Relaxed structures: Sr2CrHfO6

In Sr2CrHfO6, one Cr atom in 4 was replaced by Sc, Rh or Sb. All runs used one cell of 40 atoms, in which the atoms and the lattice relaxed.

Sc substituting for Cr in Sr2CrHfO6 (Fm-3m), 1 in 4, spin-polarized, relaxed in r2SCAN (VASP):
{"group": "Pm-3m", "cell": {"a": 7.982}, "sites": [["Cr", "3c", 0, 0.5, 0.5], ["Hf", "1b", 0.5, 0.5, 0.5], ["Hf", "3d", 0, 0, 0.5], ["O", "6e", 0, 0, 0.2536], ["O", "6f", 0.2426, 0.5, 0.5], ["O", "12h", 0, 0.2621, 0.5], ["Sc", "1a", 0, 0, 0], ["Sr", "8g", 0.2513, 0.2513, 0.2513]]}

Sc substituting for Cr in Sr2CrHfO6 (Fm-3m), 1 in 4, spin-polarized, relaxed in PBEsol (VASP):
{"group": "Pm-3m", "cell": {"a": 7.945}, "sites": [["Cr", "3c", 0, 0.5, 0.5], ["Hf", "1b", 0.5, 0.5, 0.5], ["Hf", "3d", 0, 0, 0.5], ["O", "6e", 0, 0, 0.2524], ["O", "6f", 0.241, 0.5, 0.5], ["O", "12h", 0, 0.2619, 0.5], ["Sc", "1a", 0, 0, 0], ["Sr", "8g", 0.249, 0.249, 0.249]]}

Rh substituting for Cr in Sr2CrHfO6 (Fm-3m), 1 in 4, spin-polarized, relaxed in r2SCAN (VASP) (doubtful):
{"group": "Pm-3m", "cell": {"a": 7.942}, "sites": [["Cr", "3c", 0, 0.5, 0.5], ["Hf", "1b", 0.5, 0.5, 0.5], ["Hf", "3d", 0, 0, 0.5], ["O", "6e", 0, 0, 0.2464], ["O", "6f", 0.2428, 0.5, 0.5], ["O", "12h", 0, 0.259, 0.5], ["Rh", "1a", 0, 0, 0], ["Sr", "8g", 0.2529, 0.2529, 0.2529]]}

Rh substituting for Cr in Sr2CrHfO6 (Fm-3m), 1 in 4, spin-polarized, relaxed in PBEsol (VASP):
{"group": "Pm-3m", "cell": {"a": 7.898}, "sites": [["Cr", "3c", 0, 0.5, 0.5], ["Hf", "1b", 0.5, 0.5, 0.5], ["Hf", "3d", 0, 0, 0.5], ["O", "6e", 0, 0, 0.247], ["O", "6f", 0.2411, 0.5, 0.5], ["O", "12h", 0, 0.2603, 0.5], ["Rh", "1a", 0, 0, 0], ["Sr", "8g", 0.2504, 0.2504, 0.2504]]}

Sb substituting for Cr in Sr2CrHfO6 (Fm-3m), 1 in 4, spin-polarized, relaxed in r2SCAN (VASP):
{"group": "Pm-3m", "cell": {"a": 7.978}, "sites": [["Cr", "3c", 0, 0.5, 0.5], ["Hf", "1b", 0.5, 0.5, 0.5], ["Hf", "3d", 0, 0, 0.5], ["O", "6e", 0, 0, 0.2438], ["O", "6f", 0.2432, 0.5, 0.5], ["O", "12h", 0, 0.2563, 0.5], ["Sb", "1a", 0, 0, 0], ["Sr", "8g", 0.2561, 0.2561, 0.2561]]}

Sb substituting for Cr in Sr2CrHfO6 (Fm-3m), 1 in 4, spin-polarized, relaxed in PBEsol (VASP):
{"group": "Pm-3m", "cell": {"a": 7.947}, "sites": [["Cr", "3c", 0, 0.5, 0.5], ["Hf", "1b", 0.5, 0.5, 0.5], ["Hf", "3d", 0, 0, 0.5], ["O", "6e", 0, 0, 0.2448], ["O", "6f", 0.2426, 0.5, 0.5], ["O", "12h", 0, 0.2574, 0.5], ["Sb", "1a", 0, 0, 0], ["Sr", "8g", 0.2568, 0.2568, 0.2568]]}
